Relaxed structures: Mg2NbPd3

In Mg2NbPd3, a fraction x of the Pd atoms was replaced by Au. Every composition used one cell of 12 atoms with 6 of these sites, and the atoms and the lattice relaxed.

Mg2NbPd3 (P4/mmm), relaxed in r2SCAN-L (VASP):
{"group": "P4/mmm", "cell": {"a": 2.949, "c": 10.993}, "sites": [["Mg", "2g", 0, 0, 0.3388], ["Nb", "1a", 0, 0, 0], ["Pd", "1d", 0.5, 0.5, 0.5], ["Pd", "2h", 0.5, 0.5, 0.1757]]}

Mg2NbPd3 (P4/mmm), relaxed in r2SCAN+D3(BJ)+SOC (our DFT code):
{"group": "P4/mmm", "cell": {"a": 2.921, "c": 10.839}, "sites": [["Mg", "2g", 0, 0, 0.3389], ["Nb", "1a", 0, 0, 0], ["Pd", "1d", 0.5, 0.5, 0.5], ["Pd", "2h", 0.5, 0.5, 0.1766]]}

Mg2NbPd2Au (I4/mmm), relaxed in PBEsol (our DFT code):
{"group": "I4/mmm", "cell": {"a": 4.093, "c": 22.903}, "sites": [["Au", "4e", 0, 0, 0.3366], ["Mg", "8g", 0, 0.5, 0.0789], ["Nb", "4d", 0, 0.5, 0.25], ["Pd", "2a", 0, 0, 0], ["Pd", "2b", 0, 0, 0.5], ["Pd", "4e", 0, 0, 0.1633]]}

Mg4Nb2Pd3Au3 (I4/mmm), relaxed in PBEsol (our DFT code):
{"group": "I4/mmm", "cell": {"a": 4.1, "c": 23.212}, "sites": [["Au", "2b", 0, 0, 0.5], ["Au", "4e", 0, 0, 0.1642], ["Mg", "8g", 0, 0.5, 0.0825], ["Nb", "4d", 0, 0.5, 0.25], ["Pd", "2a", 0, 0, 0], ["Pd", "4e", 0, 0, 0.3339]]}

Mg4Nb2Pd3Au3 (I4/mmm), relaxed in r2SCAN-L (VASP):
{"group": "I4/mmm", "cell": {"a": 4.162, "c": 23.164}, "sites": [["Au", "2b", 0, 0, 0.5], ["Au", "4e", 0, 0, 0.1624], ["Mg", "8g", 0, 0.5, 0.0819], ["Nb", "4d", 0, 0.5, 0.25], ["Pd", "2a", 0, 0, 0], ["Pd", "4e", 0, 0, 0.3348]]}

Mg4Nb2Pd3Au3 (I4/mmm), relaxed in r2SCAN+D3(BJ)+SOC (our DFT code):
{"group": "I4/mmm", "cell": {"a": 4.099, "c": 23.023}, "sites": [["Au", "2b", 0, 0, 0.5], ["Au", "4e", 0, 0, 0.1628], ["Mg", "8g", 0, 0.5, 0.0818], ["Nb", "4d", 0, 0.5, 0.25], ["Pd", "2a", 0, 0, 0], ["Pd", "4e", 0, 0, 0.3356]]}

Mg4Nb2Pd3Au3 (I4/mmm), relaxed in HSE06 (our DFT code):
{"group": "I4/mmm", "cell": {"a": 4.12, "c": 23.367}, "sites": [["Au", "2b", 0, 0, 0.5], ["Au", "4e", 0, 0, 0.1643], ["Mg", "8g", 0, 0.5, 0.0827], ["Nb", "4d", 0, 0.5, 0.25], ["Pd", "2a", 0, 0, 0], ["Pd", "4e", 0, 0, 0.3352]]}

Mg4Nb2PdAu5 (I4/mmm), relaxed in PBEsol (our DFT code):
{"group": "I4/mmm", "cell": {"a": 4.228, "c": 22.58}, "sites": [["Au", "2b", 0, 0, 0.5], ["Au", "4e", 0, 0, 0.1635], ["Au", "4e", 0, 0, 0.3349], ["Mg", "8g", 0, 0.5, 0.08], ["Nb", "4d", 0, 0.5, 0.25], ["Pd", "2a", 0, 0, 0]]}

Mg2NbAu3 (P4/mmm), relaxed in r2SCAN (our DFT code):
{"group": "P4/mmm", "cell": {"a": 3.045, "c": 11.257}, "sites": [["Au", "1d", 0.5, 0.5, 0.5], ["Au", "2h", 0.5, 0.5, 0.1715], ["Mg", "2g", 0, 0, 0.3362], ["Nb", "1a", 0, 0, 0]]}

Mg2NbAu3 (P4/mmm), relaxed in PBEsol (our DFT code):
{"group": "P4/mmm", "cell": {"a": 3.017, "c": 11.278}, "sites": [["Au", "1d", 0.5, 0.5, 0.5], ["Au", "2h", 0.5, 0.5, 0.1696], ["Mg", "2g", 0, 0, 0.3353], ["Nb", "1a", 0, 0, 0]]}

Mg2NbAu3 (P4/mmm), relaxed in r2SCAN-L (VASP):
{"group": "P4/mmm", "cell": {"a": 3.065, "c": 11.249}, "sites": [["Au", "1d", 0.5, 0.5, 0.5], ["Au", "2h", 0.5, 0.5, 0.1719], ["Mg", "2g", 0, 0, 0.3358], ["Nb", "1a", 0, 0, 0]]}

Mg2NbAu3 (P4/mmm), relaxed in HSE06 (our DFT code):
{"group": "P4/mmm", "cell": {"a": 3.037, "c": 11.354}, "sites": [["Au", "1d", 0.5, 0.5, 0.5], ["Au", "2h", 0.5, 0.5, 0.17], ["Mg", "2g", 0, 0, 0.335], ["Nb", "1a", 0, 0, 0]]}
